Crystal record: Ca3SrTaNbO9 (P3m1)

This crystal was derived from Ba3SrTa2O9 (P-3m1) by replacing 50% of the Ta by Nb in an ordered pattern, then replacing Ba by Ca.

Method
Our DFT code relaxed the cell in r2SCAN, with our DFT code's soft PAW datasets, plane waves to 500 eV, Gaussian smearing of 0.02 eV. That geometry also served for the hybrid HSE06 (our DFT code). A copy was also relaxed with PBEsol (our DFT code).

Computing times, on virtual CPUs of a shared AMD EPYC server
Method | k-points | One run
r2SCAN (our DFT code) | 5×5×4 | 52 s on 1 CPU
PBEsol (our DFT code) | 5×5×4 | 38 s on 1 CPU
r2SCAN+D3(BJ) (our DFT code) | 5×5×4 | 42 s on 1 CPU
HISS (our DFT code) | 3×3×2 | 68 s on 1 CPU
HSE06 (our DFT code) | 3×3×2 | 49 s on 1 CPU
HSE06+BSE (VASP) | 5×5×3 | not given
One run is the wall time to compute the 15-atom cell from scratch, at fixed geometry with those k-points, plus any analysis of its bands, orbitals and charges, which differs between methods. The time of a method with +BSE in its name includes its semilocal bands and screening, but not the run whose gap it borrows.

A machine-learned potential finds that this structure, once disturbed, distorts and gains at least 92 meV per atom.

Structure
Trigonal, P3m1 (No. 156), with a = 5.664 Å, c = 8.128 Å
O 3d (0.5009, 0.0017, 0.000), 3d (0.1663, 0.3326, 0.718), 3d (0.3279, 0.1640, 0.274)
Sr 1a (0, 0, 0.500)
Ca 1a (0, 0, 0.033), 1b (1/3, 2/3, 0.212), 1c (2/3, 1/3, 0.786)
Nb 1b (1/3, 2/3, 0.822)
Ta 1c (2/3, 1/3, 0.168)

Sr has 6 O at 2.41 to 2.44 Å; Ta has 6 O at 1.87 to 2.12 Å; Nb has 6 O at 1.84 to 2.19 Å.

Stability
At 0 K, r2SCAN finds it unstable, with imaginary vibration at the zone centre (down to 235i cm⁻¹).

Properties
Property | r2SCAN | HSE06 | PBEsol
Band gap (eV) | 3.59 | 4.54 | 3.15
Formation energy (eV/atom) | −3.081 | n/a | −2.897
Volume per atom (Å³) | 15.06 | n/a | 14.90
Harmonic-mean electron mass (m_e) | 0.703 | n/a | 0.675
Mean electronic permittivity | 3.61 | n/a | 3.92

In r2SCAN the gap is nearly direct; the valence edge is mainly O p. Excitons were added by the Bethe-Salpeter equation (HSE06+BSE, in VASP), on PBEsol bands moved rigidly to the gap of HSE06. In tests, such excitons' binding energies lay up to 35% above those of published calculations. The ions are held still. In a polar crystal their screening weakens the real binding, at times severalfold if it is well under 1 eV. The equation's k-mesh and limited bands can put its refractive index 5% off, or 10% near the absorption edge. HSE06's gap is often 1 to 3 eV too narrow in a wide-gap crystal, and about 1 eV in a thin film, which puts the excitons too low by as much, and an index up to 15% too high. In HSE06+BSE, the lowest direct exciton's binding energy is 0.69 eV and the mean refractive index at 589 nm is 2.07. The binding energy counts from the smallest direct gap, and that exciton is dark or weak.